Monoclinic Ti2NiP from first principles

The starting structure is a calculated one from the Alexandria database (agm002179103).

VASP relaxed the cell in r2SCAN, with PBE PAW potentials (P, Ti_sv, Ni), a 450 eV cutoff, Gaussian smearing of 0.1 eV. A copy was also relaxed with PBEsol (VASP), the machine-learned potential MACE-MPA-0 and N12 (VASP).

Computing times, on virtual CPUs of a shared Intel Xeon server
Method | k-points | One run
r2SCAN (VASP) | 8×10×5 | not given
r2SCAN (GPAW) | 8×10×5 | 4.9 min on 8 CPUs
PBEsol (VASP) | 8×10×5 | not given
N12 (VASP) | 8×10×5 | not given
r2SCAN+rVV10 (VASP) | 8×10×5 | not given
MACE-MPA-0 | n/a | under 1 s on 1 CPU
PBEsol+DMFT (w2dynamics) | 10×8×6 | not given
One run is the wall time to compute the 8-atom cell from scratch, at fixed geometry with those k-points, plus any analysis of its bands, orbitals and charges, which differs between methods. DMFT's k-points and times are for primitive cells, which can have fewer atoms, and one run covers its bands and all the iterations of its loop.

The properties listed below are for a state with no moment on Ni. The formation energy's elemental references include orthorhombic P. N12 is a nonseparable gradient functional of the Minnesota family, fitted to molecules and solids. The density of states is a broadened average over interpolated bands, and can be 20% or more from the value at the Fermi level itself.

The crystal is monoclinic (P21/m). Its primitive cell in POSCAR format:
Ti2NiP
1.0
4.8932 0 0.0157
0 3.4616 0
-2.3825 0 6.5525
P Ti Ni
2 4 2
Direct
0.138 0.75 0.7915
0.862 0.25 0.2085
0.2204 0.75 0.426
0.7796 0.25 0.574
0.7176 0.75 0.9271
0.2824 0.25 0.0729
0.6396 0.75 0.2972
0.3604 0.25 0.7028

Formation energy (eV/atom): r2SCAN gives −0.951, PBEsol gives −0.948, MACE-MPA-0 gives −0.900, N12 gives −1.021
Volume per atom (Å³): r2SCAN gives 13.89, PBEsol gives 13.59, MACE-MPA-0 gives 13.80, N12 gives 13.34
Bulk modulus (GPa): MACE-MPA-0 gives 155
Density of states at E_F (states/eV per atom): r2SCAN gives 0.67, PBEsol gives 0.79, N12 gives 0.85

It has no band gap in r2SCAN, and the states at the Fermi level are mainly Ti d and Ni d. Dynamical mean-field theory (PBEsol+DMFT in w2dynamics; U = 8.5 eV and J = 0.93 eV on Ni d; U = 3.7 eV and J = 0.57 eV on Ti d; a static U of 2 eV on P p) describes the paramagnet at 600 K. Such results depend on U and J, and some true Mott insulators stay metals. The paramagnet is a Fermi liquid. It has a mass enhancement of 1.2 and no large unscreened d moment.

At 0 K, MACE-MPA-0 finds no imaginary vibration in a supercell of 64 atoms.